Tetragonal Ga3B4P7 from first principles

The starting structure is that of BP (F-43m), with 3/7 of the B replaced by Ga in one ordered arrangement.

Our DFT code relaxed the cell in r2SCAN, with our DFT code's soft PAW datasets, plane waves to 500 eV, Gaussian smearing of 0.02 eV. A copy was also relaxed with PBEsol (our DFT code) and the machine-learned potential PET-OMat-S.

Computing times, on virtual CPUs of a shared AMD EPYC server
Method | k-points | One run
r2SCAN (our DFT code) | 8×8×8 | 1.8 min on 1 CPU
r2SCAN (VASP) | 8×8×8 | not given
PBEsol (our DFT code) | 8×8×8 | 72 s on 1 CPU
MS0 (VASP) | 8×8×8 | not given
HSE06 (our DFT code) | 4×4×4 | 72 s on 2 CPUs
PET-OMat-S | n/a | under 1 s on 1 CPU
One run is the wall time to compute the 14-atom cell from scratch, at fixed geometry with those k-points, plus any analysis of its bands, orbitals and charges, which differs between methods. Semilocal runs correct the energies, forces and stresses of HSE06 (our DFT code) for a coarse k-mesh, and a single run's time leaves them out.

The formation energy's elemental references include orthorhombic P. The hardness isn't simulated, but is estimated as 0.151 times the shear modulus, by Teter's empirical rule. In tests on known covalent crystals, that was typically within 20% of the measured hardness, and at times 50% off. It leaves out the hardening of real samples by alloying, dopants and other defects.

The crystal is tetragonal (I-4m2). Its primitive cell in extended XYZ format, in Å:
14
Lattice="0 -3.4451 0 -3.4451 0 0 1.7225 -1.7225 -17.7452" pbc="T T T"
B 0 -3.445 -15.153
B 0 -3.445 -9.975
B -1.723 -1.723 -7.77
B -1.723 -1.723 -2.592
P -1.723 -3.445 -11.06
P 0 -1.723 -8.873
P -1.723 -3.445 -6.685
P 0 -1.723 -3.682
P -1.723 -3.445 -1.502
P -1.723 -3.445 -16.243
P 0 -1.723 -14.064
Ga -1.723 -1.723 -12.562
Ga 0 -3.445 -5.183
Ga 0 0 0

Property | Method and value
Formation energy (eV/atom) | r2SCAN gives −0.279, PBEsol gives −0.219, PET-OMat-S gives −0.207
Bulk modulus (GPa) | PBEsol gives 124, PET-OMat-S gives 114
Vickers hardness estimate (GPa) | PBEsol gives 13.7, PET-OMat-S gives 12.1
Shear modulus (GPa) | PBEsol gives 91, PET-OMat-S gives 80

mBJ in the program VASP has no result, as it failed a test of convergence.

At 0 K, PBEsol finds no imaginary vibration at the zone centre.